Crystal record: CoMnB2 (Amm2)

CoMnB2 was modelled from CoNiB2 (Amm2; itself made from NiB by substitution) by replacing Ni by Mn.

The geometry is from PBE (VASP, 520 eV cutoff) under symmetry constraints. Values from the machine-learned potential SevenNet-l3i5 follow a separate relaxation.

Computing times, on virtual CPUs of a shared server
Method | k-points | One run
PBE (VASP) | 13×14×14 | 4 min on 2 CPUs
SevenNet-l3i5 | n/a | under 1 s on 1 CPU
One run is the wall time to compute the 4-atom cell from scratch, at fixed geometry with those k-points, plus any analysis of its bands, orbitals and charges, which differs between methods.

The density of states is a broadened average over interpolated bands, and can be 20% or more from the value at the Fermi level itself. The formation energy's elemental references include antiferromagnetic fcc Mn. The Fermi velocity is from interpolated bands, which at times puts it 10 to 20% too low. Bulk CoMnB2 was computed with parallel spins. At its relaxed geometry under PBE, the lower of two antiparallel starts ends about 35 meV per magnetic atom higher, and no other order was tried.

The crystal is orthorhombic (Amm2). Its primitive cell in POSCAR format:
CoMnB2
1.0
2.9836 0 0
0 1.4648 3.6898
0 -1.4648 3.6898
B Co Mn
2 1 1
Direct
0.5 0.5712 0.5712
0 0.4304 0.4304
0 0.1397 0.1397
0.5 0.8587 0.8587

Formation energy (eV/atom): PBE gives −0.396, SevenNet-l3i5 gives −0.400
Spin moment per atom (μB): PBE gives 0.44
Volume per atom (Å³): PBE gives 8.06, SevenNet-l3i5 gives 7.87
Bulk modulus (GPa): SevenNet-l3i5 gives 304
Density of states at E_F (states/eV per atom): PBE gives 0.71
Mean Fermi velocity (10⁵ m/s): PBE gives 2.2

It has no band gap in PBE, and the states at the Fermi level are mainly Mn d and Co d.

A sample of this composition has been made, with a cell that fits Pnma (Fries, 2017).

At 0 K, SevenNet-l3i5 finds no imaginary vibration in a supercell of 64 atoms.